Computed properties of CsRbSBr3I3 (R3m)

This crystal was modelled from Cs2TeBr3I3 (R3m; itself made from Cs2PtI6 by substitution) by replacing Te by S, then replacing 50% of the Cs by Rb in an ordered pattern.

Structure relaxed by PBEsol in the program VASP. Also run on that structure: the hybrid HSE06 (Quantum ESPRESSO) and r2SCAN (Quantum ESPRESSO). Relaxed separately: the machine-learned potential PET-MAD-S 1.6.

Computing times, on virtual CPUs of a shared server
Method | k-points | One run
PBEsol (VASP) | 4×4×4 | not given
r2SCAN (Quantum ESPRESSO) | 4×4×4 | 13 min on 2 CPUs
HSE06 (Quantum ESPRESSO) | 2×2×2 | 5 min on 8 CPUs
PET-MAD-S 1.6 | n/a | under 1 s on 1 CPU
One run is the wall time to compute the 9-atom cell from scratch, at fixed geometry with those k-points, plus any analysis of its bands, orbitals and charges, which differs between methods.

Spin-orbit coupling is left out of the properties listed below, though the crystal holds I. The formation energy's elemental references include the Br2 molecule, the I2 molecule and the S8 molecule.

The crystal is trigonal, R3m (No. 160, hexagonal axes), with a = 7.737 Å, c = 18.460 Å. Its sites are Br 9b (0.5128, 0.0256, 0.2525); S 3a (0, 0, 0.9992); I 9b (0.1637, 0.3273, 0.0821); Rb 3a (0, 0, 0.2504); Cs 3a (0, 0, 0.7466). S has 3 Br at 2.54 and 3 I at 2.67 Å.

Band gap (eV): PBEsol gives 0.71, HSE06 gives 1.59, r2SCAN gives 1.01
Formation energy (eV/atom): PBEsol gives −0.915, PET-MAD-S 1.6 gives −0.960
Volume per atom (Å³): PBEsol gives 35.45, PET-MAD-S 1.6 gives 37.47
Bulk modulus (GPa): PET-MAD-S 1.6 gives 11
Harmonic-mean hole mass (m_e): PBEsol gives 0.84, r2SCAN gives 0.92

In PBEsol the gap is indirect; the valence edge is mainly I p and Br p; the conduction edge is mainly S p and Br p.

At 0 K, PBEsol finds a vibration that is very soft or unstable.